Monoclinic Li2CuPS4 from first principles

Li2CuPS4 was modelled from Cu3SbS4 (Pmn21) by replacing 66.7% of the Cu by Li in an ordered pattern, then replacing Sb by P.

How was it computed?
We optimised the atoms and lattice with plane-wave r2SCAN in VASP, keeping the symmetry. We then ran the hybrid HSE06 (VASP) on the result. For comparison we relaxed it with PBEsol (GPAW).

Computing times, on virtual CPUs of a shared Intel Xeon server
Method | k-points | One run
r2SCAN (VASP) | 3×4×4 | not given
r2SCAN (GPAW) | 3×4×4 | 4.6 min on 8 CPUs
PBEsol (GPAW) | 3×4×4 | 2.8 min on 2 CPUs
LC-ωPBE (VASP) | 2×2×2 | not given
HSE06 (VASP) | 2×2×2 | not given
One run is the wall time to compute the 16-atom cell from scratch, at fixed geometry with those k-points, plus any analysis of its bands, orbitals and charges, which differs between methods.

The formation energy's elemental references include orthorhombic P and the S8 molecule.

Where are the atoms?
{"space_group": "Pc (No. 7)", "abc_angstrom": [6.116, 6.357, 9.799], "angles": [90, 128.48, 90], "sites": [["S", "2a", 0.3832, 0.1237, 0.9897], ["S", "2a", 0.8422, 0.1995, 0.507], ["S", "2a", 0.174, 0.3398, 0.281], ["S", "2a", 0.5981, 0.6794, 0.2216], ["Li", "2a", 0.9968, 0.1488, 0.004], ["Li", "2a", 0.7432, 0.3194, 0.244], ["Cu", "2a", 0.2594, 0.6852, 0.253], ["P", "2a", 0.4989, 0.1828, 0.4997]]}

What does the calculation predict?
Method | Band gap (eV) | Formation energy (eV/atom) | Volume per atom (Å³) | Harmonic-mean hole mass (m_e)
r2SCAN | 2.30 | −0.874 | 18.64 | 1.50
HSE06 | 3.29 | n/a | n/a | n/a
PBEsol | 1.95 | −0.751 | 18.57 | 1.34

In r2SCAN the gap is nearly direct; the valence edge is mainly Cu d and S p; the conduction edge is mainly S p and P s. LC-ωPBE typically makes a semiconductor's gap 4.5 eV too wide. The hybrid LC-ωPBE in the program VASP disagrees on the band gap, giving 8.42 eV.

What is known of its stability?
At 0 K, the machine-learned potential PET-MAD-S 1.6 finds no imaginary vibration in a supercell of 64 atoms.